Relaxed structures: Sn2Pt2S4Te3Se

A uniaxial stress strained a sheet of Sn2Pt2S4Te3Se along a shortest lattice vector. Positive strain is tensile. The atoms and the rest of the lattice relaxed, so that the only stress is the imposed one.

A sheet of Sn2Pt2S4Te3Se, +1.5% uniaxial strain along a shortest lattice vector, relaxed in PBEsol (GPAW):
12
Lattice="7.5652 -0.0012 0 -3.7571 6.4479 0 0 0 16.2469" pbc="T T F"
Te -0.115 2.228 6.364
Te 1.784 5.453 6.41
S 3.903 2.104 6.934
S -1.762 5.317 6.931
Pt 3.768 0.007 8.119
Pt 5.684 3.223 8.125
Sn 0.028 0.004 8.171
Sn 1.913 3.199 8.174
S 5.545 1.134 9.317
S -0.114 4.361 9.317
Se 2.017 0.999 9.684
Te 3.953 4.203 9.934

A sheet of Sn2Pt2S4Te3Se, +3% uniaxial strain along a shortest lattice vector, relaxed in PBEsol (GPAW):
12
Lattice="7.677 -0.0024 0 -3.8138 6.4254 0 0 0 16.2469" pbc="T T F"
Te -0.121 2.227 6.377
Te 1.8 5.444 6.419
S 3.964 2.107 6.942
S -1.785 5.308 6.937
Pt 3.823 0.006 8.12
Pt 5.769 3.21 8.125
Sn 0.031 0.004 8.169
Sn 1.942 3.188 8.175
S 5.623 1.116 9.31
S -0.119 4.334 9.31
Se 2.051 0.989 9.676
Te 4.016 4.18 9.922

A sheet of Sn2Pt2S4Te3Se, +4.5% uniaxial strain along a shortest lattice vector, relaxed in PBEsol (GPAW):
12
Lattice="7.7891 -0.0058 0 -3.8719 6.4029 0 0 0 16.2469" pbc="T T F"
Te -0.129 2.226 6.39
Te 1.813 5.431 6.428
S 4.024 2.108 6.95
S -1.81 5.297 6.942
Pt 3.877 0.005 8.12
Pt 5.852 3.194 8.125
Sn 0.034 0.003 8.167
Sn 1.971 3.176 8.176
S 5.702 1.099 9.302
S -0.126 4.308 9.302
Se 2.087 0.979 9.668
Te 4.08 4.156 9.911

A sheet of Sn2Pt2S4Te3Se, +4.5% uniaxial strain along a shortest lattice vector, other dimensions held, relaxed in PBEsol (GPAW):
12
Lattice="7.7891 -0.0001 0 -3.8672 6.4701 0 0 0 16.2469" pbc="T T F"
Te -0.131 2.247 6.398
Te 1.823 5.484 6.439
S 4.027 2.124 6.958
S -1.805 5.345 6.952
Pt 3.879 0.007 8.12
Pt 5.853 3.234 8.126
Sn 0.035 0.005 8.166
Sn 1.972 3.21 8.174
S 5.702 1.124 9.294
S -0.123 4.363 9.294
Se 2.087 0.995 9.659
Te 4.079 4.211 9.901
